Computed properties of Na6S5O (P3)

The starting structure is that of NaS (P-62m), with 1/6 of the S replaced by O in one ordered arrangement.

Quantum ESPRESSO relaxed the cell in PBEsol, with GBRV 1.5 ultrasoft PBEsol pseudopotentials, cutoffs of 40 Ry for the orbitals and 320 Ry for the density, and Gaussian smearing of 0.02 eV. That geometry also served for r2SCAN (VASP). A copy was also relaxed with the machine-learned potential MACE-MPA-0.

Computing times, on virtual CPUs of a shared server
Method | k-points | One run
PBEsol (Quantum ESPRESSO) | 4×4×5 | 3.4 min on 2 CPUs
r2SCAN (VASP) | 4×4×5 | not given
MACE-MPA-0 | n/a | under 1 s on 1 CPU
One run is the wall time to compute the 12-atom cell from scratch, at fixed geometry with those k-points, plus any analysis of its bands, orbitals and charges, which differs between methods.

The formation energy's elemental references include the S8 molecule.

The crystal is trigonal (P3). Its primitive cell in POSCAR format:
Na6S5O
1.0
6.4868 0 -3.7452
-6.4868 0 -3.7452
0 5.3057 0
O Na S
1 6 5
Direct
0.3333 0.6667 0.0279
0.3106 0.9639 0.0192
0.6534 0.6894 0.0192
0.0361 0.3466 0.0192
0.6656 0.0223 0.529
0.3567 0.3344 0.529
0.9777 0.6433 0.529
0 0 0.3268
0 0 0.7318
0.3333 0.6667 0.7042
0.6667 0.3333 0.8318
0.6667 0.3333 0.2329

Band gap (eV): PBEsol gives 0.89, r2SCAN gives 1.34
Formation energy (eV/atom): PBEsol gives −0.891, MACE-MPA-0 gives −0.921
Volume per atom (Å³): PBEsol gives 21.48, MACE-MPA-0 gives 22.65
Bulk modulus (GPa): MACE-MPA-0 gives 27
Harmonic-mean electron mass (m_e): PBEsol gives 0.394, r2SCAN gives 0.410
Highest TO phonon at Γ (cm⁻¹): PBEsol gives 663, MACE-MPA-0 gives 669

In PBEsol the gap is indirect; the valence edge is mainly S p and O p; the conduction edge is mainly S p.

At 0 K, PBEsol finds no imaginary vibration at the zone centre.